CdHg3SSe3 (Pm)

This crystal was built from Cd4SSe3 (Pm; itself made from CdSe by substitution) by replacing 75% of the Cd by Hg in an ordered pattern.

We optimised the atoms and lattice with plane-wave r2SCAN in our DFT code, keeping the symmetry. For comparison we relaxed it with the hybrid HSE06 (VASP) and PBEsol (our DFT code).

Computing times, on virtual CPUs of a shared AMD EPYC server
Method | k-points | One run
r2SCAN (our DFT code) | 4×6×3 | 81 s on 1 CPU
r2SCAN (VASP) | 4×6×3 | not given
PBEsol (our DFT code) | 4×6×3 | 57 s on 1 CPU
r2SCAN+rVV10 (VASP) | 4×6×3 | not given
r2SCAN-L (VASP) | 4×6×3 | not given
HISS (our DFT code) | 3×4×2 | 2 min on 1 CPU
HSE06 (VASP) | 3×4×2 | not given
One run is the wall time to compute the 8-atom cell from scratch, at fixed geometry with those k-points, plus any analysis of its bands, orbitals and charges, which differs between methods. Semilocal runs correct the energies, forces and stresses of HISS (our DFT code) and HSE06 (VASP) for a coarse k-mesh, and a single run's time leaves them out.

Spin-orbit coupling is left out of the properties listed below, though the crystal holds Hg. The formation energy's elemental references include the S8 molecule. The HSE06 k-mesh is coarse, which can put its gap about 0.1 eV off.

The crystal is monoclinic (Pm). Its primitive cell in extended XYZ format, in Å:
8
Lattice="0 7.0567 0 4.3156 0 0 0 0.0033 -7.4858" pbc="T T T"
S 2.158 4.401 -5.005
Se 0 0.868 -6.195
Se 2.158 0.89 -2.542
Se 0 4.411 -1.228
Hg 0 3.553 -6.171
Hg 2.158 3.574 -2.563
Hg 0 0.039 -1.238
Cd 2.158 6.952 -5.002

Cd has 1 S at 2.55 and 3 Se at 2.65 Å.

Property | Method and value
Band gap (eV) | r2SCAN gives 0.00, HSE06 gives 0.33, PBEsol gives 0.00
Formation energy (eV/atom) | r2SCAN gives −0.371, HSE06 gives −0.393, PBEsol gives −0.292
Volume per atom (Å³) | r2SCAN gives 28.50, HSE06 gives 28.50, PBEsol gives 27.77
Bulk modulus (GPa) | PBEsol gives 53
Harmonic-mean electron mass (m_e) | HSE06 gives 0.036
Harmonic-mean hole mass (m_e) | HSE06 gives 0.11

It has no band gap in r2SCAN. The hybrid HISS in our DFT code disagrees on the band gap, giving 0.70 eV.

At 0 K, r2SCAN finds no imaginary vibration at the zone centre. Its r2SCAN energy of mixing from Cd4SSe3 and Hg4SSe3 in the Pm structure is +3 meV/atom.